Tetragonal LaCd2SnGe from first principles

LaCd2SnGe was derived from LaAg2SnGe (I4mm) by replacing Ag by Cd.

We optimised the atoms and lattice with plane-wave r2SCAN in our DFT code, keeping the symmetry. For comparison we relaxed it with PBEsol (our DFT code).

Computing times, on virtual CPUs of a shared Intel Xeon server
Method | k-points | One run
r2SCAN (our DFT code) | 8×8×8 | 1.9 min on 1 CPU
PBEsol (our DFT code) | 8×8×8 | 58 s on 1 CPU
r2SCAN+SOC (our DFT code) | 8×8×8 | 4 min on 1 CPU
r2SCAN-L (VASP) | 8×8×8 | not given
HSE06 (our DFT code) | 7×7×7 | 88 s on 6 CPUs
HISS (our DFT code) | 7×7×7 | 88 s on 6 CPUs
One run is the wall time to compute the 5-atom cell from scratch, at fixed geometry with those k-points, plus any analysis of its bands, orbitals and charges, which differs between methods.

The plasma energy is the unscreened one, from the bands' slopes on the Fermi surface, which was sampled on a fine grid of its own, and not on the k-mesh. It is not the plasmon's energy, which is shifted by transitions between bands. Among metals that have been measured, Drude fits to optical data mostly come within 10% of such values for simple and noble metals. They are up to about 40% lower for transition metals and their compounds, and lower still for strongly correlated ones. The mean over directions is a root mean square. The resistivity is only the part that phonons cause in a perfect, ordered crystal, by the Boltzmann equation with harmonic phonons and no thermal expansion. In tests, half of 74 compounds measured 1.1 to 2 times r2SCAN's value, or 1.2 to 2.1 times PBEsol's, in part from their defects. A quarter measured more, carbides often several times as much, and a few about a third less than was computed. The mean over directions is the inverse of the mean conductivity, and is near a polycrystal's value.

The crystal is tetragonal (I4mm). Its primitive cell in JSON:
{"lattice_angstrom": [[0.0, -4.4038, 0.0], [-4.4038, 0.0, 0.0], [2.2019, -2.2019, -6.4676]], "species": ["Ge", "Cd", "Cd", "Sn", "La"], "fractional": [[0.5976, 0.4024, 0.8048], [0.7347, 0.7653, 0.5307], [0.2347, 0.2653, 0.5307], [0.3853, 0.6147, 0.2294], [0.0033, 0.9967, 0.9934]]}

Method | Formation energy (eV/atom) | Volume per atom (Å³) | Resistivity from phonons at 300 K (mean over directions), in μΩ cm | Drude plasma energy (mean over directions), in eV
r2SCAN | −0.413 | 25.09 | 37.6 | 4.69
PBEsol | −0.404 | 24.17 | 27.3 | 4.57

It has no band gap in r2SCAN. It has none in HSE06 or HISS either.

At 0 K, r2SCAN finds no imaginary vibration in a supercell of 135 atoms, though the machine-learned potential PET-OMat-S finds a vibration that is very soft or unstable.